Relaxed structures: BaSrRhGe

In BaSrRhGe, one Sr atom in 7 was replaced by Mg, Ca or Hf. All runs used one cell of 28 atoms, in which the atoms and the lattice relaxed.

BaSrRhGe (R3m), relaxed in HSE06 (our DFT code):
{"group": "R3m", "cell": {"a": 4.349, "c": 25.835}, "sites": [["Ba", "3a", 0, 0, 0.9977], ["Ge", "3a", 0, 0, 0.2464], ["Rh", "3a", 0, 0, 0.582], ["Sr", "3a", 0, 0, 0.8356]]}

Mg substituting for Sr in BaSrRhGe (R3m), 1 in 7, relaxed in r2SCAN (our DFT code):
{"group": "R3", "cell": {"a": 11.449, "c": 25.69}, "sites": [["Ba", "3a", 0, 0, 0.2879], ["Ba", "9b", 0.0488, 0.8096, 0.9512], ["Ba", "9b", 0.1474, 0.4311, 0.2825], ["Ge", "3a", 0, 0, 0.5274], ["Ge", "9b", 0.0469, 0.8133, 0.198], ["Ge", "9b", 0.1438, 0.4284, 0.5315], ["Mg", "3a", 0, 0, 0.1451], ["Rh", "3a", 0, 0, 0.8691], ["Rh", "9b", 0.0442, 0.8054, 0.532], ["Rh", "9b", 0.1427, 0.4281, 0.8671], ["Sr", "9b", 0.0506, 0.8084, 0.7862], ["Sr", "9b", 0.1388, 0.4233, 0.1189]]}

Mg substituting for Sr in BaSrRhGe (R3m), 1 in 7, relaxed in PBEsol (our DFT code):
{"group": "R3", "cell": {"a": 11.374, "c": 24.959}, "sites": [["Ba", "3a", 0, 0, 0.2872], ["Ba", "9b", 0.0488, 0.8101, 0.9518], ["Ba", "9b", 0.1481, 0.4312, 0.2829], ["Ge", "3a", 0, 0, 0.5276], ["Ge", "9b", 0.0464, 0.8118, 0.1979], ["Ge", "9b", 0.1435, 0.4282, 0.5319], ["Mg", "3a", 0, 0, 0.1424], ["Rh", "3a", 0, 0, 0.8701], ["Rh", "9b", 0.0447, 0.8061, 0.532], ["Rh", "9b", 0.1426, 0.4288, 0.8676], ["Sr", "9b", 0.05, 0.8093, 0.7858], ["Sr", "9b", 0.1386, 0.4235, 0.1184]]}

Mg substituting for Sr in BaSrRhGe (R3m), 1 in 7, relaxed in SG4 (VASP):
{"group": "R3", "cell": {"a": 11.365, "c": 25.064}, "sites": [["Ba", "3a", 0, 0, 0.2871], ["Ba", "9b", 0.0487, 0.8104, 0.9518], ["Ba", "9b", 0.1479, 0.4312, 0.2828], ["Ge", "3a", 0, 0, 0.5276], ["Ge", "9b", 0.0464, 0.8117, 0.1982], ["Ge", "9b", 0.1436, 0.4282, 0.5319], ["Mg", "3a", 0, 0, 0.1423], ["Rh", "3a", 0, 0, 0.87], ["Rh", "9b", 0.0449, 0.8064, 0.5323], ["Rh", "9b", 0.1426, 0.4287, 0.868], ["Sr", "9b", 0.0503, 0.8091, 0.7854], ["Sr", "9b", 0.1386, 0.4229, 0.118]]}

Mg substituting for Sr in BaSrRhGe (R3m), 1 in 7, relaxed in HSE06 (our DFT code):
{"group": "R3", "cell": {"a": 11.462, "c": 25.686}, "sites": [["Ba", "3a", 0, 0, 0.5728], ["Ba", "9b", 0.0486, 0.8089, 0.2359], ["Ba", "9b", 0.148, 0.4309, 0.5674], ["Ge", "3a", 0, 0, 0.8137], ["Ge", "9b", 0.0476, 0.8142, 0.4835], ["Ge", "9b", 0.1435, 0.4285, 0.8177], ["Mg", "3a", 0, 0, 0.4318], ["Rh", "3a", 0, 0, 0.1555], ["Rh", "9b", 0.0436, 0.804, 0.818], ["Rh", "9b", 0.1431, 0.4277, 0.1526], ["Sr", "9b", 0.0499, 0.8081, 0.0723], ["Sr", "9b", 0.1389, 0.4248, 0.4053]]}

Ca substituting for Sr in BaSrRhGe (R3m), 1 in 7, relaxed in r2SCAN (our DFT code):
{"group": "R3", "cell": {"a": 11.482, "c": 25.725}, "sites": [["Ba", "3a", 0, 0, 0.8578], ["Ba", "9b", 0.0482, 0.2373, 0.5258], ["Ba", "9b", 0.1433, 0.7146, 0.8581], ["Ca", "3a", 0, 0, 0.0139], ["Ge", "3a", 0, 0, 0.6123], ["Ge", "9b", 0.0482, 0.238, 0.2777], ["Ge", "9b", 0.1437, 0.7135, 0.6112], ["Rh", "3a", 0, 0, 0.2749], ["Rh", "9b", 0.0471, 0.2379, 0.9423], ["Rh", "9b", 0.1417, 0.7134, 0.2758], ["Sr", "9b", 0.0485, 0.2401, 0.6894], ["Sr", "9b", 0.1427, 0.7158, 0.0226]]}

Ca substituting for Sr in BaSrRhGe (R3m), 1 in 7, relaxed in PBEsol (our DFT code):
{"group": "R3", "cell": {"a": 11.401, "c": 25.054}, "sites": [["Ba", "3a", 0, 0, 0.5708], ["Ba", "9b", 0.0477, 0.8101, 0.2372], ["Ba", "9b", 0.1443, 0.4294, 0.5696], ["Ca", "3a", 0, 0, 0.4139], ["Ge", "3a", 0, 0, 0.8163], ["Ge", "9b", 0.0468, 0.81, 0.4841], ["Ge", "9b", 0.1433, 0.4286, 0.8176], ["Rh", "3a", 0, 0, 0.1539], ["Rh", "9b", 0.0468, 0.8086, 0.8196], ["Rh", "9b", 0.1426, 0.4289, 0.1533], ["Sr", "9b", 0.0488, 0.8095, 0.0722], ["Sr", "9b", 0.1417, 0.4265, 0.4054]]}

Ca substituting for Sr in BaSrRhGe (R3m), 1 in 7, relaxed in SG4 (VASP):
{"group": "R3", "cell": {"a": 11.397, "c": 25.159}, "sites": [["Ba", "3a", 0, 0, 0.285], ["Ba", "9b", 0.0477, 0.8102, 0.9514], ["Ba", "9b", 0.1443, 0.4294, 0.2837], ["Ca", "3a", 0, 0, 0.1277], ["Ge", "3a", 0, 0, 0.5307], ["Ge", "9b", 0.0468, 0.81, 0.1985], ["Ge", "9b", 0.1433, 0.4286, 0.532], ["Rh", "3a", 0, 0, 0.8685], ["Rh", "9b", 0.0469, 0.8087, 0.5343], ["Rh", "9b", 0.1426, 0.4289, 0.868], ["Sr", "9b", 0.0489, 0.8094, 0.7862], ["Sr", "9b", 0.1417, 0.4265, 0.1193]]}

Ca substituting for Sr in BaSrRhGe (R3m), 1 in 7, relaxed in HSE06 (our DFT code):
{"group": "R3", "cell": {"a": 11.487, "c": 25.712}, "sites": [["Ba", "3a", 0, 0, 0.7155], ["Ba", "9b", 0.0484, 0.2373, 0.3837], ["Ba", "9b", 0.1432, 0.7147, 0.7159], ["Ca", "3a", 0, 0, 0.8714], ["Ge", "3a", 0, 0, 0.4693], ["Ge", "9b", 0.0483, 0.2378, 0.1346], ["Ge", "9b", 0.1441, 0.7134, 0.4682], ["Rh", "3a", 0, 0, 0.1318], ["Rh", "9b", 0.0471, 0.2384, 0.7992], ["Rh", "9b", 0.1411, 0.7131, 0.1328], ["Sr", "9b", 0.0482, 0.2399, 0.5462], ["Sr", "9b", 0.1426, 0.7158, 0.8794]]}

Hf substituting for Sr in BaSrRhGe (R3m), 1 in 7, relaxed in r2SCAN (our DFT code):
{"group": "R3", "cell": {"a": 11.502, "c": 25.647}, "sites": [["Ba", "3a", 0, 0, 0.2896], ["Ba", "9b", 0.0451, 0.812, 0.9506], ["Ba", "9b", 0.144, 0.432, 0.2829], ["Ge", "3a", 0, 0, 0.5273], ["Ge", "9b", 0.0472, 0.8032, 0.2009], ["Ge", "9b", 0.1423, 0.4294, 0.5304], ["Hf", "3a", 0, 0, 0.1524], ["Rh", "3a", 0, 0, 0.8668], ["Rh", "9b", 0.0506, 0.8148, 0.5328], ["Rh", "9b", 0.1528, 0.4419, 0.8631], ["Sr", "9b", 0.05, 0.8085, 0.7859], ["Sr", "9b", 0.1394, 0.4193, 0.1187]]}

Hf substituting for Sr in BaSrRhGe (R3m), 1 in 7, relaxed in PBEsol (our DFT code):
{"group": "R3", "cell": {"a": 11.409, "c": 24.932}, "sites": [["Ba", "3a", 0, 0, 0.7098], ["Ba", "9b", 0.0453, 0.2345, 0.3834], ["Ba", "9b", 0.1447, 0.7102, 0.7157], ["Ge", "3a", 0, 0, 0.4728], ["Ge", "9b", 0.0443, 0.2371, 0.1363], ["Ge", "9b", 0.137, 0.7142, 0.4653], ["Hf", "3a", 0, 0, 0.8493], ["Rh", "3a", 0, 0, 0.1333], ["Rh", "9b", 0.0451, 0.2266, 0.8035], ["Rh", "9b", 0.1483, 0.7182, 0.1335], ["Sr", "9b", 0.0538, 0.2473, 0.5486], ["Sr", "9b", 0.1407, 0.7152, 0.8815]]}

Hf substituting for Sr in BaSrRhGe (R3m), 1 in 7, relaxed in SG4 (VASP):
{"group": "R3", "cell": {"a": 11.402, "c": 25.043}, "sites": [["Ba", "3a", 0, 0, 0.71], ["Ba", "9b", 0.0454, 0.2346, 0.3836], ["Ba", "9b", 0.1448, 0.7103, 0.7158], ["Ge", "3a", 0, 0, 0.4726], ["Ge", "9b", 0.0443, 0.2371, 0.1363], ["Ge", "9b", 0.137, 0.714, 0.4653], ["Hf", "3a", 0, 0, 0.8488], ["Rh", "3a", 0, 0, 0.1332], ["Rh", "9b", 0.0449, 0.2267, 0.803], ["Rh", "9b", 0.1481, 0.7183, 0.133], ["Sr", "9b", 0.054, 0.2473, 0.549], ["Sr", "9b", 0.1406, 0.7156, 0.8819]]}

Hf substituting for Sr in BaSrRhGe (R3m), 1 in 7, relaxed in HSE06 (our DFT code):
{"group": "R3", "cell": {"a": 11.523, "c": 25.696}, "sites": [["Ba", "3a", 0, 0, 0.5747], ["Ba", "9b", 0.0457, 0.8128, 0.2349], ["Ba", "9b", 0.143, 0.4317, 0.5675], ["Ge", "3a", 0, 0, 0.8134], ["Ge", "9b", 0.0476, 0.8029, 0.4874], ["Ge", "9b", 0.1433, 0.4293, 0.8159], ["Hf", "3a", 0, 0, 0.4394], ["Rh", "3a", 0, 0, 0.1525], ["Rh", "9b", 0.0502, 0.8169, 0.8186], ["Rh", "9b", 0.1543, 0.4429, 0.1488], ["Sr", "9b", 0.051, 0.809, 0.0723], ["Sr", "9b", 0.1385, 0.418, 0.4052]]}
